Relaxed structures: YGaO3

In YGaO3, one Y atom in 6 (site 1 of 2) was replaced by Sc, Sr or Ba. All runs used one cell of 30 atoms, in which the atoms and the lattice relaxed.

Sc substituting for Y (site 1 of 2) in YGaO3 (P63cm), 1 in 6, relaxed in r2SCAN:
{"group": "P31m", "cell": {"a": 5.998, "c": 11.591}, "sites": [["Ga", "3c", 0, 0.3317, 0.271], ["Ga", "3c", 0, 0.6701, 0.7766], ["O", "1a", 0, 0, 0.2961], ["O", "1a", 0, 0, 0.7984], ["O", "2b", "1/3", "2/3", 0.2518], ["O", "2b", "1/3", "2/3", 0.7612], ["O", "3c", 0, 0.2945, 0.1088], ["O", "3c", 0, 0.3615, 0.4331], ["O", "3c", 0, 0.658, 0.9382], ["O", "3c", 0, 0.6939, 0.6135], ["Sc", "1a", 0, 0, 0.002], ["Y", "1a", 0, 0, 0.4986], ["Y", "2b", "1/3", "2/3", 0.0385], ["Y", "2b", "1/3", "2/3", 0.5411]]}

Sc substituting for Y (site 1 of 2) in YGaO3 (P63cm), 1 in 6, relaxed in PBEsol:
{"group": "P31m", "cell": {"a": 5.984, "c": 11.566}, "sites": [["Ga", "3c", 0, 0.3318, 0.2711], ["Ga", "3c", 0, 0.6698, 0.7766], ["O", "1a", 0, 0, 0.2969], ["O", "1a", 0, 0, 0.8], ["O", "2b", "1/3", "2/3", 0.2507], ["O", "2b", "1/3", "2/3", 0.7596], ["O", "3c", 0, 0.2941, 0.1081], ["O", "3c", 0, 0.3619, 0.4339], ["O", "3c", 0, 0.6569, 0.939], ["O", "3c", 0, 0.6946, 0.6128], ["Sc", "1a", 0, 0, 0.0016], ["Y", "1a", 0, 0, 0.4985], ["Y", "2b", "1/3", "2/3", 0.0391], ["Y", "2b", "1/3", "2/3", 0.5416]]}

Sc substituting for Y (site 1 of 2) in YGaO3 (P63cm), 1 in 6, relaxed in HSE06:
{"group": "P31m", "cell": {"a": 5.996, "c": 11.566}, "sites": [["Ga", "3c", 0, 0.3317, 0.271], ["Ga", "3c", 0, 0.6701, 0.7765], ["O", "1a", 0, 0, 0.2961], ["O", "1a", 0, 0, 0.7978], ["O", "2b", "1/3", "2/3", 0.252], ["O", "2b", "1/3", "2/3", 0.7615], ["O", "3c", 0, 0.2955, 0.1086], ["O", "3c", 0, 0.3604, 0.4334], ["O", "3c", 0, 0.6587, 0.9385], ["O", "3c", 0, 0.6926, 0.6131], ["Sc", "1a", 0, 0, 0.0027], ["Y", "1a", 0, 0, 0.4991], ["Y", "2b", "1/3", "2/3", 0.0382], ["Y", "2b", "1/3", "2/3", 0.5406]]}

Sr substituting for Y (site 1 of 2) in YGaO3 (P63cm), 1 in 6, spin-polarized, relaxed in r2SCAN:
{"group": "P31m", "cell": {"a": 6.101, "c": 11.726}, "sites": [["Ga", "3c", 0, 0.335, 0.2775], ["Ga", "3c", 0, 0.6687, 0.7706], ["O", "1a", 0, 0, 0.293], ["O", "1a", 0, 0, 0.787], ["O", "2b", "1/3", "2/3", 0.2755], ["O", "2b", "1/3", "2/3", 0.7501], ["O", "3c", 0, 0.3434, 0.1198], ["O", "3c", 0, 0.3547, 0.437], ["O", "3c", 0, 0.6244, 0.9278], ["O", "3c", 0, 0.691, 0.6091], ["Sr", "1a", 0, 0, 0.007], ["Y", "1a", 0, 0, 0.5018], ["Y", "2b", "1/3", "2/3", 0.0281], ["Y", "2b", "1/3", "2/3", 0.541]]}

Sr substituting for Y (site 1 of 2) in YGaO3 (P63cm), 1 in 6, spin-polarized, relaxed in PBEsol:
{"group": "P31m", "cell": {"a": 6.082, "c": 11.696}, "sites": [["Ga", "3c", 0, 0.3353, 0.2775], ["Ga", "3c", 0, 0.668, 0.7709], ["O", "1a", 0, 0, 0.2947], ["O", "1a", 0, 0, 0.7876], ["O", "2b", "1/3", "2/3", 0.2734], ["O", "2b", "1/3", "2/3", 0.7491], ["O", "3c", 0, 0.3394, 0.1183], ["O", "3c", 0, 0.3551, 0.4382], ["O", "3c", 0, 0.6225, 0.9288], ["O", "3c", 0, 0.6913, 0.6085], ["Sr", "1a", 0, 0, 0.0052], ["Y", "1a", 0, 0, 0.5016], ["Y", "2b", "1/3", "2/3", 0.0309], ["Y", "2b", "1/3", "2/3", 0.5405]]}

Sr substituting for Y (site 1 of 2) in YGaO3 (P63cm), 1 in 6, spin-polarized, relaxed in HSE06:
{"group": "P31m", "cell": {"a": 6.107, "c": 11.694}, "sites": [["Ga", "3c", 0, 0.3338, 0.2776], ["Ga", "3c", 0, 0.6701, 0.7702], ["O", "1a", 0, 0, 0.2917], ["O", "1a", 0, 0, 0.7869], ["O", "2b", "1/3", "2/3", 0.2776], ["O", "2b", "1/3", "2/3", 0.7503], ["O", "3c", 0, 0.349, 0.1203], ["O", "3c", 0, 0.3538, 0.4368], ["O", "3c", 0, 0.6275, 0.928], ["O", "3c", 0, 0.6902, 0.6084], ["Sr", "1a", 0, 0, 0.01], ["Y", "1a", 0, 0, 0.5023], ["Y", "2b", "1/3", "2/3", 0.0246], ["Y", "2b", "1/3", "2/3", 0.5419]]}

Ba substituting for Y (site 1 of 2) in YGaO3 (P63cm), 1 in 6, spin-polarized, relaxed in r2SCAN:
{"group": "P31m", "cell": {"a": 6.153, "c": 11.754}, "sites": [["Ba", "1a", 0, 0, 0.0185], ["Ga", "3c", 0, 0.3409, 0.2801], ["Ga", "3c", 0, 0.6681, 0.7675], ["O", "1a", 0, 0, 0.2872], ["O", "1a", 0, 0, 0.7849], ["O", "2b", "1/3", "2/3", 0.2847], ["O", "2b", "1/3", "2/3", 0.7467], ["O", "3c", 0, 0.3505, 0.4387], ["O", "3c", 0, 0.3728, 0.1238], ["O", "3c", 0, 0.6143, 0.9235], ["O", "3c", 0, 0.6899, 0.6072], ["Y", "1a", 0, 0, 0.5023], ["Y", "2b", "1/3", "2/3", 0.0227], ["Y", "2b", "1/3", "2/3", 0.5401]]}

Ba substituting for Y (site 1 of 2) in YGaO3 (P63cm), 1 in 6, spin-polarized, relaxed in PBEsol:
{"group": "P31m", "cell": {"a": 6.134, "c": 11.722}, "sites": [["Ba", "1a", 0, 0, 0.0125], ["Ga", "3c", 0, 0.3395, 0.2802], ["Ga", "3c", 0, 0.6659, 0.7679], ["O", "1a", 0, 0, 0.2903], ["O", "1a", 0, 0, 0.7844], ["O", "2b", "1/3", "2/3", 0.2829], ["O", "2b", "1/3", "2/3", 0.7456], ["O", "3c", 0, 0.3505, 0.4401], ["O", "3c", 0, 0.3643, 0.1222], ["O", "3c", 0, 0.6109, 0.9247], ["O", "3c", 0, 0.6893, 0.6067], ["Y", "1a", 0, 0, 0.503], ["Y", "2b", "1/3", "2/3", 0.0268], ["Y", "2b", "1/3", "2/3", 0.5388]]}

Ba substituting for Y (site 1 of 2) in YGaO3 (P63cm), 1 in 6, spin-polarized, relaxed in HSE06:
{"group": "P31m", "cell": {"a": 6.152, "c": 11.737}, "sites": [["Ba", "1a", 0, 0, 0.0177], ["Ga", "3c", 0, 0.3387, 0.2799], ["Ga", "3c", 0, 0.6682, 0.7677], ["O", "1a", 0, 0, 0.2872], ["O", "1a", 0, 0, 0.7848], ["O", "2b", "1/3", "2/3", 0.2837], ["O", "2b", "1/3", "2/3", 0.7468], ["O", "3c", 0, 0.3503, 0.4383], ["O", "3c", 0, 0.3721, 0.1239], ["O", "3c", 0, 0.6148, 0.924], ["O", "3c", 0, 0.6892, 0.607], ["Y", "1a", 0, 0, 0.5031], ["Y", "2b", "1/3", "2/3", 0.0225], ["Y", "2b", "1/3", "2/3", 0.5411]]}
